Relaxed structures: SrRhCoAs2

In SrRhCoAs2, a fraction x of the Sr atoms was replaced by Ba. Every composition used one cell of 10 atoms with 2 of these sites, and the atoms and the lattice relaxed.

SrRhCoAs2 (I-4m2), relaxed in r2SCAN (our DFT code):
{"group": "I-4m2", "cell": {"a": 3.928, "c": 12.306}, "sites": [["As", "4e", 0, 0, 0.3602], ["Co", "2d", 0, 0.5, 0.75], ["Rh", "2c", 0, 0.5, 0.25], ["Sr", "2a", 0, 0, 0]]}

SrRhCoAs2 (I-4m2), relaxed in SOGGA (VASP):
{"group": "I-4m2", "cell": {"a": 3.911, "c": 11.903}, "sites": [["As", "4e", 0, 0, 0.3631], ["Co", "2d", 0, 0.5, 0.75], ["Rh", "2c", 0, 0.5, 0.25], ["Sr", "2a", 0, 0, 0]]}

SrRhCoAs2 (I-4m2), relaxed in r2SCAN+rVV10 (our DFT code):
{"group": "I-4m2", "cell": {"a": 3.914, "c": 12.218}, "sites": [["As", "4e", 0, 0, 0.3612], ["Co", "2d", 0, 0.5, 0.75], ["Rh", "2c", 0, 0.5, 0.25], ["Sr", "2a", 0, 0, 0]]}

SrRhCoAs2 (started in I-4m2), relaxed in HSE06 (our DFT code):
{"group": "F222", "cell": {"a": 5.537, "b": 5.538, "c": 12.159}, "sites": [["As", "8g", 0, 0, 0.3607], ["Co", "4c", 0.25, 0.25, 0.25], ["Rh", "4d", 0.25, 0.25, 0.75], ["Sr", "4a", 0, 0, 0]]}

SrRhCoAs2 (started in I-4m2), relaxed in LDA (SIESTA):
{"group": "F222", "cell": {"a": 5.53, "b": 5.531, "c": 11.828}, "sites": [["As", "8g", 0, 0, 0.3647], ["Co", "4c", 0.25, 0.25, 0.25], ["Rh", "4d", 0.25, 0.25, 0.75], ["Sr", "4a", 0, 0, 0]]}

BaSrRh2Co2As4 (C222), relaxed in PBEsol (our DFT code):
{"group": "C222", "cell": {"a": 5.535, "b": 12.471, "c": 5.54}, "sites": [["As", "4g", 0, 0.3574, 0], ["As", "4h", 0, 0.1412, 0.5], ["Ba", "2a", 0, 0, 0], ["Co", "4k", 0.25, 0.25, 0.2511], ["Rh", "4k", 0.25, 0.25, 0.7483], ["Sr", "2c", 0, 0.5, 0.5]]}

BaSrRh2Co2As4 (C222), relaxed in SOGGA (VASP):
{"group": "C222", "cell": {"a": 5.517, "b": 12.405, "c": 5.521}, "sites": [["As", "4g", 0, 0.3582, 0], ["As", "4h", 0, 0.1406, 0.5], ["Ba", "2a", 0, 0, 0], ["Co", "4k", 0.25, 0.25, 0.251], ["Rh", "4k", 0.25, 0.25, 0.7484], ["Sr", "2c", 0, 0.5, 0.5]]}

BaSrRh2Co2As4 (C222), relaxed in r2SCAN+rVV10 (our DFT code):
{"group": "C222", "cell": {"a": 5.548, "b": 12.637, "c": 5.552}, "sites": [["As", "4g", 0, 0.356, 0], ["As", "4h", 0, 0.1424, 0.5], ["Ba", "2a", 0, 0, 0], ["Co", "4k", 0.25, 0.25, 0.2512], ["Rh", "4k", 0.25, 0.25, 0.7482], ["Sr", "2c", 0, 0.5, 0.5]]}

BaSrRh2Co2As4 (C222), relaxed in HSE06 (our DFT code):
{"group": "C222", "cell": {"a": 5.547, "b": 12.588, "c": 5.55}, "sites": [["As", "4g", 0, 0.3557, 0], ["As", "4h", 0, 0.1433, 0.5], ["Ba", "2a", 0, 0, 0], ["Co", "4k", 0.25, 0.25, 0.2508], ["Rh", "4k", 0.25, 0.25, 0.7487], ["Sr", "2c", 0, 0.5, 0.5]]}

BaSrRh2Co2As4 (C222), relaxed in LDA (SIESTA):
{"group": "C222", "cell": {"a": 5.524, "b": 12.316, "c": 5.531}, "sites": [["As", "4g", 0, 0.3595, 0], ["As", "4h", 0, 0.1389, 0.5], ["Ba", "2a", 0, 0, 0], ["Co", "4k", 0.25, 0.25, 0.2513], ["Rh", "4k", 0.25, 0.25, 0.748], ["Sr", "2c", 0, 0.5, 0.5]]}

BaRhCoAs2 (F222), relaxed in r2SCAN (our DFT code):
{"group": "F222", "cell": {"a": 5.589, "b": 5.591, "c": 13.064}, "sites": [["As", "8g", 0, 0, 0.3524], ["Ba", "4a", 0, 0, 0], ["Co", "4c", 0.25, 0.25, 0.25], ["Rh", "4d", 0.25, 0.25, 0.75]]}

BaRhCoAs2 (started in F222), relaxed in PBEsol (our DFT code):
{"group": "I-4m2", "cell": {"a": 3.92, "c": 12.827}, "sites": [["As", "4e", 0, 0, 0.3548], ["Ba", "2a", 0, 0, 0], ["Co", "2c", 0, 0.5, 0.25], ["Rh", "2d", 0, 0.5, 0.75]]}

BaRhCoAs2 (F222), relaxed in SOGGA (VASP):
{"group": "F222", "cell": {"a": 5.52, "b": 5.522, "c": 12.758}, "sites": [["As", "8g", 0, 0, 0.3556], ["Ba", "4a", 0, 0, 0], ["Co", "4c", 0.25, 0.25, 0.25], ["Rh", "4d", 0.25, 0.25, 0.75]]}

BaRhCoAs2 (F222), relaxed in LDA (SIESTA):
{"group": "F222", "cell": {"a": 5.537, "b": 5.539, "c": 12.655}, "sites": [["As", "8g", 0, 0, 0.357], ["Ba", "4a", 0, 0, 0], ["Co", "4c", 0.25, 0.25, 0.25], ["Rh", "4d", 0.25, 0.25, 0.75]]}
